Relaxed structures: NiCu2Zn

Biaxial strain was applied to NiCu2Zn in the (001) plane. Positive strain is tensile. The atoms and the rest of the lattice relaxed, so that the only stress is the imposed one.

NiCu2Zn (P4/mmm), -1% biaxial strain in the (001) plane, relaxed in PBEsol (VASP):
{"group": "P4/mmm", "cell": {"a": 3.507, "c": 3.689}, "sites": [["Cu", "2e", 0, 0.5, 0.5], ["Ni", "1a", 0, 0, 0], ["Zn", "1c", 0.5, 0.5, 0]]}

NiCu2Zn (P4/mmm), +1% biaxial strain in the (001) plane, relaxed in PBEsol (VASP):
{"group": "P4/mmm", "cell": {"a": 3.578, "c": 3.602}, "sites": [["Cu", "2e", 0, 0.5, 0.5], ["Ni", "1a", 0, 0, 0], ["Zn", "1c", 0.5, 0.5, 0]]}

NiCu2Zn (P4/mmm), +2% biaxial strain in the (001) plane, relaxed in PBEsol (VASP):
{"group": "P4/mmm", "cell": {"a": 3.613, "c": 3.555}, "sites": [["Cu", "2e", 0, 0.5, 0.5], ["Ni", "1a", 0, 0, 0], ["Zn", "1c", 0.5, 0.5, 0]]}

NiCu2Zn (P4/mmm), +2% biaxial strain in the (001) plane, other dimensions held, relaxed in PBEsol (VASP):
{"group": "P4/mmm", "cell": {"a": 3.613, "c": 3.646}, "sites": [["Cu", "2e", 0, 0.5, 0.5], ["Ni", "1a", 0, 0, 0], ["Zn", "1c", 0.5, 0.5, 0]]}
